Crystal record: Fe2CrCSn (P4/mmm)

The starting structure is a calculated one from the Alexandria database (agm001618872).

Method
Structure relaxed by PBEsol in our DFT code. Also run on that structure: r2SCAN (VASP) and the hybrid HSE06 (our DFT code). Relaxed separately: the machine-learned potential MACE-MPA-0.

Computing times, on virtual CPUs of a shared AMD EPYC server
Method | k-points | One run
PBEsol (our DFT code) | 10×10×10 | 42 s on 1 CPU
r2SCAN (VASP) | 10×10×10 | not given
HSE06 (our DFT code) | 10×10×10 | 37 s on 12 CPUs
MACE-MPA-0 | n/a | under 1 s on 1 CPU
PBEsol+DMFT (w2dynamics) | 10×10×10 | not given
One run is the wall time to compute the 5-atom cell from scratch, at fixed geometry with those k-points, plus any analysis of its bands, orbitals and charges, which differs between methods. DMFT's k-points and times are for primitive cells, which can have fewer atoms, and one run covers its bands and all the iterations of its loop.

The formation energy's elemental references include diamond-cubic C. HSE06 tends to make a metal's bands too wide and its moments too large, so a GGA is often nearer to measurement. The density of states is a broadened average over interpolated bands, and can be 20% or more from the value at the Fermi level itself. The spins were started parallel, and another order may lie lower.

Structure
The crystal is tetragonal (P4/mmm). Its primitive cell in extended XYZ format, in Å:
5
Lattice="3.8269 0 0 0 3.8269 0 0 0 3.8735" pbc="T T T"
C 0 0 1.937
Cr 0 0 0
Fe 0 1.913 1.937
Fe 1.913 0 1.937
Sn 1.913 1.913 0

Stability
At 0 K, PBEsol finds no imaginary vibration at the zone centre.

Properties
Property | Method and value
Formation energy (eV/atom) | PBEsol gives −0.039, MACE-MPA-0 gives 0.042
Bulk modulus (GPa) | PBEsol gives 198, MACE-MPA-0 gives 157
Density of states within 0.4 eV of E_F (states/eV per atom) | PBEsol gives 0.92, r2SCAN gives 0.66, HSE06 gives 0.28
Shear modulus (GPa) | PBEsol gives 114, MACE-MPA-0 gives 86